Crystal record: Pt10CuNi (Imm2)

Pt10CuNi was modelled from Pt5Ni (P-62m) by replacing 50% of the Ni by Cu in an ordered pattern.

Structure relaxed by PBEsol in our DFT code. Relaxed separately: the hybrid HSE06 (our DFT code) and the machine-learned potential PET-OMat-S.

Computing times, on virtual CPUs of a shared AMD EPYC server
Method | k-points | One run
PBEsol (our DFT code) | 7×7×7 | 2.7 min on 2 CPUs
r2SCAN (our DFT code) | 7×7×7 | 3 min on 2 CPUs
HSE06 (our DFT code) | 7×7×7 | 3.6 min on 16 CPUs
PET-OMat-S | n/a | under 1 s on 1 CPU
PBEsol+DMFT (w2dynamics) | 8×8×8 | not given
One run is the wall time to compute the 12-atom cell from scratch, at fixed geometry with those k-points, plus any analysis of its bands, orbitals and charges, which differs between methods. DMFT's k-points and times are for primitive cells, which can have fewer atoms, and one run covers its bands and all the iterations of its loop.

HSE06 tends to make a metal's bands too wide and its moments too large, so a GGA is often nearer to measurement. The density of states is a broadened average over interpolated bands, and can be 20% or more from the value at the Fermi level itself. Bulk Pt10CuNi was computed with parallel spins. At its relaxed geometry under PBEsol, the lower of two antiparallel starts ends within 15 meV per magnetic atom, so the true order is left open.

Property | PBEsol | HSE06 | PET-OMat-S
Formation energy (eV/atom) | 0.030 | n/a | 0.009
Spin moment per atom (μB) | 0.17 | 0.49 | n/a
Volume per atom (Å³) | 14.53 | n/a | 15.08
Bulk modulus (GPa) | 265 | n/a | 224
Density of states within 0.4 eV of E_F (states/eV per atom) | 1.54 | 0.68 | n/a

It has no band gap in PBEsol, and the states at the Fermi level are mainly Pt d. It has none in HSE06 either. OptPBE-vdW in the program VASP disagrees on the spin moment per atom, giving 0.00 μB. AM05 in the program VASP disagrees on the spin moment per atom, giving 0.00 μB. Dynamical mean-field theory (PBEsol+DMFT in w2dynamics; U = 8.5 eV and J = 0.93 eV on Ni d) describes the paramagnet at 600 K. Such results depend on U and J. The paramagnet is a Fermi liquid. It has a mass enhancement of 1.1 and no large unscreened d moment.

At 0 K, PBEsol finds no imaginary vibration at the zone centre. In PBEsol it is unstable against its elements.

data_Pt10CuNi
_symmetry_space_group_name_H-M 'Imm2'
_symmetry_Int_Tables_number 44
_cell_length_a 8.149
_cell_length_b 9.111
_cell_length_c 4.696
_cell_angle_alpha 90
_cell_angle_beta 90
_cell_angle_gamma 90
loop_
_atom_site_label
_atom_site_fract_x
_atom_site_fract_y
_atom_site_fract_z
Cu1 0 0 0.0011
Ni1 0 0.5 0.001
Pt1 0.3342 0 0.0016
Pt2 0.1674 0 0.5007
Pt3 0 0.2497 0.667
Pt4 0.1656 0.2507 0.1648